Relaxed structures: Al6As2PSb3

Films of Al6As2PSb3 with (010) faces were cut to different thicknesses. Each has the bulk's composition, and bare surfaces. Indices refer to the conventional cell of the ordered crystal (Cm). On the hexagonal axes of the simpler crystal in which P and As aren't told apart, (010) is of the type {11-20}. The in-plane lattice was held at the bulk's, and all atoms relaxed.

The (010) surface of Al6As2PSb3 (Cm), 6.2 Å film, relaxed in PBEsol (VASP):
12
Lattice="7.2298 0 0 -2.3906 6.7966 0 0 0 17.1722" pbc="T T F"
Sb 6.045 0.785 6.142
As 1.234 4.274 6.388
Al -0.926 3.294 6.89
Al 1.32 6.64 7.041
Al -0.092 0.267 8.586
P 2.243 0.981 8.586
Al 2.098 3.453 8.586
Sb 4.615 4.391 8.586
Al 1.32 6.64 10.132
Al -0.926 3.294 10.282
As 1.234 4.274 10.784
Sb 6.045 0.785 11.031

The (010) surface of Al6As2PSb3 (Cm), 12.5 Å film, relaxed in PBEsol (VASP):
24
Lattice="7.2298 0 0 -2.3906 6.7966 0 0 0 23.4126" pbc="T T F"
Sb 6.062 0.767 5.998
As 1.292 4.251 6.539
Al -0.841 3.185 6.987
Al 1.486 6.606 7.226
Al 0.055 0.154 8.306
P 2.316 0.92 8.647
Al 2.227 3.362 8.636
Sb 4.713 4.33 8.616
Sb 5.942 0.878 10.493
Al 3.394 0.031 10.634
As 1.144 4.303 10.705
Al -1.188 3.498 10.752
Al 0.007 0.099 12.661
As 2.339 0.905 12.708
Al 2.198 3.43 12.779
Sb 4.747 4.276 12.92
Sb 5.908 0.932 14.796
P 1.12 4.318 14.765
Al 1.032 6.76 14.776
Al -1.14 3.552 15.106
Al 2.681 3.208 16.187
Al -2.036 6.583 16.425
As 2.487 0.853 16.874
Sb 4.866 4.166 17.415

The (010) surface of Al6As2PSb3 (Cm), 18.7 Å film, relaxed in PBEsol (VASP):
36
Lattice="7.2298 0 0 -2.3906 6.7966 0 0 0 29.653" pbc="T T F"
Sb 6.093 0.739 6.009
As 1.337 4.245 6.567
Al -0.802 3.171 6.945
Al 1.517 6.601 7.263
Al 0.085 0.142 8.325
Sb 4.736 4.315 8.536
P 2.344 0.907 8.703
Al 2.255 3.352 8.673
Sb 5.97 0.857 10.512
Al -1.145 3.479 10.641
Al 3.421 0.015 10.694
As 1.177 4.286 10.75
Al 0.026 0.068 12.685
As 2.349 0.892 12.782
Al 2.234 3.414 12.839
Sb 4.754 4.257 12.755
Sb 5.955 0.87 14.826
Al -1.08 3.485 14.826
P 1.163 4.289 14.826
Al 1.064 6.731 14.826
Al 2.234 3.414 16.814
As 2.349 0.892 16.871
Sb 4.754 4.257 16.898
Al 0.026 0.068 16.968
As 1.177 4.286 18.903
Al 3.421 0.015 18.959
Al -1.145 3.479 19.012
Sb 5.97 0.857 19.141
P 2.344 0.907 20.95
Al 2.255 3.352 20.98
Sb 4.736 4.315 21.117
Al 0.085 0.142 21.328
Al 1.517 6.601 22.39
Al -0.802 3.171 22.708
As 1.337 4.245 23.086
Sb 6.093 0.739 23.644
